Relaxed structures: PI3

Hydrostatic pressure was applied to PI3. The atoms and the lattice relaxed at each pressure.

PI3 (R-3), at 2 GPa, relaxed in r2SCAN+D3(BJ) (VASP) (doubtful):
{"group": "R-3", "cell": {"a": 6.838, "c": 19.978}, "sites": [["I", "18f", 0.0005, 0.3259, 0.2529], ["P", "6c", 0, 0, 0.1952]]}

PI3 (R-3), at 2 GPa, relaxed in rev-vdW-DF2 (VASP):
{"group": "R-3", "cell": {"a": 6.8, "c": 19.092}, "sites": [["I", "18f", 0.0012, 0.3289, 0.7479], ["P", "6c", 0, 0, 0.1775]]}

PI3 (R-3), at 4 GPa, relaxed in r2SCAN+D3(BJ) (VASP) (doubtful):
{"group": "R-3", "cell": {"a": 6.7, "c": 18.987}, "sites": [["I", "18f", 0.0009, 0.3298, 0.2529], ["P", "6c", 0, 0, 0.1851]]}

PI3 (R-3), at 4 GPa, relaxed in rev-vdW-DF2 (VASP):
{"group": "R-3", "cell": {"a": 6.675, "c": 18.619}, "sites": [["I", "18f", 0.0004, 0.6646, 0.9198], ["P", "6c", 0, 0, 0.1723]]}

PI3 (R-3), at 8 GPa, relaxed in r2SCAN+D3(BJ) (VASP) (doubtful):
{"group": "R-3", "cell": {"a": 6.521, "c": 18.191}, "sites": [["I", "18f", 0.0018, 0.3311, 0.4129], ["P", "6c", 0, 0, 0.173]]}

PI3 (R-3), at 8 GPa, relaxed in rev-vdW-DF2 (VASP):
{"group": "R-3", "cell": {"a": 6.507, "c": 18.085}, "sites": [["I", "18f", 0.0011, 0.6737, 0.4121], ["P", "6c", 0, 0, 0.1698]]}
